Relaxed structures: PtNi3O6

One point defect at a time was put into PtNi3O6: Pt-on-Ni antisite (site 2 of 3); Ni vacancy (site 3 of 3); Pt-on-Ni antisite (site 3 of 3). The perfect cell has 40 atoms. Its lattice was held, and the atoms relaxed.

A neutral Pt-on-Ni antisite (site 2 of 3) in PtNi3O6 (R3), 40-atom cell, spin-polarized, relaxed in r2SCAN:
{"group": "R3", "cell": {"a": 9.984, "c": 13.484}, "sites": [["Ni", "3a", 0, 0, 0.011], ["Ni", "3a", 0, 0, 0.5054], ["Ni", "9b", 0.0011, 0.5027, 0.9943], ["Ni", "9b", 0.1676, 0.3369, 0.1304], ["Ni", "9b", 0.1699, 0.3406, 0.8398], ["O", "9b", 0.0023, 0.3533, 0.9057], ["O", "9b", 0.0052, 0.6792, 0.7326], ["O", "9b", 0.0059, 0.1815, 0.7364], ["O", "9b", 0.007, 0.8491, 0.9044], ["O", "9b", 0.0106, 0.1604, 0.4007], ["O", "9b", 0.0163, 0.8319, 0.2365], ["O", "9b", 0.1688, 0.484, 0.7392], ["O", "9b", 0.1694, 0.685, 0.2367], ["Pt", "3a", 0, 0, 0.3071], ["Pt", "3a", 0, 0, 0.807], ["Pt", "9b", 0.0013, 0.5002, 0.3076]]}

A neutral Pt-on-Ni antisite (site 2 of 3) in PtNi3O6 (R3), 40-atom cell, spin-polarized, relaxed in PBEsol (doubtful):
{"group": "R3", "cell": {"a": 9.936, "c": 13.369}, "sites": [["Ni", "3a", 0, 0, 0.0095], ["Ni", "3a", 0, 0, 0.5058], ["Ni", "9b", 0.0013, 0.5024, 0.9959], ["Ni", "9b", 0.1678, 0.3357, 0.132], ["Ni", "9b", 0.1699, 0.3409, 0.8389], ["O", "9b", 0.0036, 0.3537, 0.9035], ["O", "9b", 0.0053, 0.1825, 0.7364], ["O", "9b", 0.0054, 0.6598, 0.4016], ["O", "9b", 0.0069, 0.1594, 0.402], ["O", "9b", 0.0095, 0.8504, 0.9045], ["O", "9b", 0.0168, 0.8312, 0.2359], ["O", "9b", 0.1688, 0.4871, 0.7391], ["O", "9b", 0.1699, 0.6854, 0.2357], ["Pt", "3a", 0, 0, 0.3065], ["Pt", "3a", 0, 0, 0.8056], ["Pt", "9b", 0.0002, 0.4996, 0.3065]]}

A neutral Pt-on-Ni antisite (site 2 of 3) in PtNi3O6 (R3), 40-atom cell, spin-polarized, relaxed in r2SCAN+rVV10:
{"group": "R3", "cell": {"a": 9.963, "c": 13.433}, "sites": [["Ni", "3a", 0, 0, 0.011], ["Ni", "3a", 0, 0, 0.5054], ["Ni", "9b", 0.001, 0.5026, 0.9944], ["Ni", "9b", 0.1677, 0.3368, 0.1303], ["Ni", "9b", 0.1699, 0.3406, 0.8398], ["O", "9b", 0.0027, 0.3534, 0.9056], ["O", "9b", 0.0052, 0.6794, 0.7329], ["O", "9b", 0.0056, 0.1816, 0.7365], ["O", "9b", 0.0073, 0.8491, 0.9044], ["O", "9b", 0.0107, 0.1606, 0.401], ["O", "9b", 0.0163, 0.8317, 0.2364], ["O", "9b", 0.1688, 0.4843, 0.7392], ["O", "9b", 0.1697, 0.6851, 0.2366], ["Pt", "3a", 0, 0, 0.307], ["Pt", "3a", 0, 0, 0.8068], ["Pt", "9b", 0.0012, 0.5001, 0.3074]]}

A neutral Ni vacancy (site 3 of 3) in PtNi3O6 (R3), 40-atom cell, spin-polarized, relaxed in r2SCAN:
{"group": "R3", "cell": {"a": 9.984, "c": 13.484}, "sites": [["Ni", "3a", 0, 0, 0.796], ["Ni", "3a", 0, 0, 0.9962], ["Ni", "9b", 0.1659, 0.3334, 0.3272], ["Ni", "9b", 0.167, 0.335, 0.8432], ["Ni", "9b", 0.1707, 0.829, 0.1322], ["O", "9b", 0.0019, 0.8533, 0.9052], ["O", "9b", 0.0034, 0.6791, 0.7346], ["O", "9b", 0.0055, 0.1802, 0.733], ["O", "9b", 0.0115, 0.169, 0.3989], ["O", "9b", 0.0176, 0.8331, 0.2414], ["O", "9b", 0.0194, 0.3346, 0.2372], ["O", "9b", 0.1658, 0.6876, 0.2406], ["O", "9b", 0.1713, 0.4939, 0.7345], ["Pt", "3a", 0, 0, 0.3172], ["Pt", "9b", 0.0011, 0.5025, 0.3077]]}

A neutral Ni vacancy (site 3 of 3) in PtNi3O6 (R3), 40-atom cell, spin-polarized, relaxed in PBEsol:
{"group": "R3", "cell": {"a": 9.936, "c": 13.369}, "sites": [["Ni", "3a", 0, 0, 0.798], ["Ni", "3a", 0, 0, 0.9987], ["Ni", "9b", 0.0004, 0.4984, 0.9957], ["Ni", "9b", 0.1669, 0.3349, 0.8399], ["Ni", "9b", 0.1703, 0.3413, 0.1342], ["O", "9b", 0.0001, 0.3507, 0.9016], ["O", "9b", 0.0044, 0.6606, 0.4036], ["O", "9b", 0.0051, 0.8544, 0.903], ["O", "9b", 0.0089, 0.1796, 0.7342], ["O", "9b", 0.0101, 0.1677, 0.4015], ["O", "9b", 0.0152, 0.8317, 0.2395], ["O", "9b", 0.1666, 0.6905, 0.2392], ["O", "9b", 0.167, 0.4908, 0.7366], ["Pt", "3a", 0, 0, 0.3163], ["Pt", "9b", 0.164, 0.8304, 0.6389]]}

A neutral Ni vacancy (site 3 of 3) in PtNi3O6 (R3), 40-atom cell, spin-polarized, relaxed in r2SCAN+rVV10:
{"group": "R3", "cell": {"a": 9.963, "c": 13.433}, "sites": [["Ni", "3a", 0, 0, 0.7959], ["Ni", "3a", 0, 0, 0.9963], ["Ni", "9b", 0.1659, 0.3336, 0.3274], ["Ni", "9b", 0.1671, 0.3349, 0.843], ["Ni", "9b", 0.1706, 0.829, 0.1322], ["O", "9b", 0.0021, 0.8534, 0.9051], ["O", "9b", 0.0032, 0.679, 0.7347], ["O", "9b", 0.0055, 0.1801, 0.7332], ["O", "9b", 0.0119, 0.1692, 0.3995], ["O", "9b", 0.0175, 0.8329, 0.2412], ["O", "9b", 0.0193, 0.3342, 0.2371], ["O", "9b", 0.1668, 0.6879, 0.2403], ["O", "9b", 0.1712, 0.4941, 0.7346], ["Pt", "3a", 0, 0, 0.3171], ["Pt", "9b", 0.0012, 0.5025, 0.3074]]}

A neutral Pt-on-Ni antisite (site 3 of 3) in PtNi3O6 (R3), 40-atom cell, spin-polarized, relaxed in r2SCAN:
{"group": "R3", "cell": {"a": 9.984, "c": 13.484}, "sites": [["Ni", "3a", 0, 0, 0.8], ["Ni", "3a", 0, 0, 0.9982], ["Ni", "9b", 0.0008, 0.4999, 0.5032], ["Ni", "9b", 0.0069, 0.5045, 0.8005], ["Ni", "9b", 0.1664, 0.833, 0.3341], ["O", "9b", 0.0058, 0.8511, 0.9037], ["O", "9b", 0.0062, 0.653, 0.4053], ["O", "9b", 0.0068, 0.3502, 0.9033], ["O", "9b", 0.01, 0.8263, 0.2357], ["O", "9b", 0.0125, 0.1859, 0.7383], ["O", "9b", 0.1535, 0.0005, 0.4013], ["O", "9b", 0.1657, 0.6809, 0.2369], ["O", "9b", 0.1753, 0.4908, 0.7377], ["Pt", "3a", 0, 0, 0.3011], ["Pt", "3a", 0, 0, 0.501], ["Pt", "9b", 0.1668, 0.3358, 0.6411]]}

A neutral Pt-on-Ni antisite (site 3 of 3) in PtNi3O6 (R3), 40-atom cell, spin-polarized, relaxed in PBEsol:
{"group": "R3", "cell": {"a": 9.936, "c": 13.369}, "sites": [["Ni", "3a", 0, 0, 0.8009], ["Ni", "3a", 0, 0, 0.9996], ["Ni", "9b", 0.0008, 0.5, 0.5035], ["Ni", "9b", 0.0061, 0.5041, 0.801], ["Ni", "9b", 0.1663, 0.8328, 0.3349], ["O", "9b", 0.0046, 0.6541, 0.4055], ["O", "9b", 0.0061, 0.8525, 0.9027], ["O", "9b", 0.0069, 0.3519, 0.9025], ["O", "9b", 0.011, 0.1831, 0.7386], ["O", "9b", 0.0116, 0.8261, 0.2348], ["O", "9b", 0.1563, 0.0013, 0.4014], ["O", "9b", 0.1652, 0.6826, 0.2368], ["O", "9b", 0.1737, 0.4913, 0.7386], ["Pt", "3a", 0, 0, 0.3001], ["Pt", "3a", 0, 0, 0.5012], ["Pt", "9b", 0.1667, 0.3359, 0.6405]]}

A neutral Pt-on-Ni antisite (site 3 of 3) in PtNi3O6 (R3), 40-atom cell, spin-polarized, relaxed in r2SCAN+rVV10:
{"group": "R3", "cell": {"a": 9.963, "c": 13.433}, "sites": [["Ni", "3a", 0, 0, 0.8], ["Ni", "3a", 0, 0, 0.9987], ["Ni", "9b", 0.0008, 0.4999, 0.5029], ["Ni", "9b", 0.0068, 0.5044, 0.8004], ["Ni", "9b", 0.1665, 0.833, 0.3344], ["O", "9b", 0.0062, 0.6531, 0.4056], ["O", "9b", 0.0065, 0.8513, 0.9035], ["O", "9b", 0.0071, 0.3501, 0.903], ["O", "9b", 0.0096, 0.8258, 0.2356], ["O", "9b", 0.0126, 0.1859, 0.7385], ["O", "9b", 0.1538, 0.0005, 0.4013], ["O", "9b", 0.1657, 0.6812, 0.2369], ["O", "9b", 0.1753, 0.4905, 0.7382], ["Pt", "3a", 0, 0, 0.3008], ["Pt", "3a", 0, 0, 0.501], ["Pt", "9b", 0.167, 0.3359, 0.6408]]}
